Relaxed structures: ZrTiS4

Biaxial strain was applied to ZrTiS4 in the (0001) plane. Positive strain is tensile. The atoms and the rest of the lattice relaxed, so that the only stress is the imposed one.

ZrTiS4 (P-3m1), relaxed in PBE+D3(BJ) (GPAW):
{"group": "P-3m1", "cell": {"a": 3.508, "c": 11.195}, "sites": [["S", "2d", "1/3", "2/3", 0.1222], ["S", "2d", "1/3", "2/3", 0.6354], ["Ti", "1a", 0, 0, 0], ["Zr", "1b", 0, 0, 0.5]]}

ZrTiS4 (P-3m1), +1% biaxial strain in the (0001) plane, relaxed in PBE+D3(BJ) (GPAW):
{"group": "P-3m1", "cell": {"a": 3.543, "c": 11.153}, "sites": [["S", "2d", "1/3", "2/3", 0.1213], ["S", "2d", "1/3", "2/3", 0.6345], ["Ti", "1a", 0, 0, 0], ["Zr", "1b", 0, 0, 0.5]]}

ZrTiS4 (P-3m1), +2% biaxial strain in the (0001) plane, relaxed in PBE+D3(BJ) (GPAW):
{"group": "P-3m1", "cell": {"a": 3.578, "c": 11.108}, "sites": [["S", "2d", "1/3", "2/3", 0.1203], ["S", "2d", "1/3", "2/3", 0.6336], ["Ti", "1a", 0, 0, 0], ["Zr", "1b", 0, 0, 0.5]]}

ZrTiS4 (P-3m1), +3% biaxial strain in the (0001) plane, relaxed in PBE+D3(BJ) (GPAW):
{"group": "P-3m1", "cell": {"a": 3.613, "c": 11.059}, "sites": [["S", "2d", "1/3", "2/3", 0.1194], ["S", "2d", "1/3", "2/3", 0.6327], ["Ti", "1a", 0, 0, 0], ["Zr", "1b", 0, 0, 0.5]]}

ZrTiS4 (P-3m1), +3% biaxial strain in the (0001) plane, other dimensions held, relaxed in PBE+D3(BJ) (GPAW):
{"group": "P-3m1", "cell": {"a": 3.613, "c": 11.195}, "sites": [["S", "2d", "1/3", "2/3", 0.1183], ["S", "2d", "1/3", "2/3", 0.6313], ["Ti", "1a", 0, 0, 0], ["Zr", "1b", 0, 0, 0.5]]}
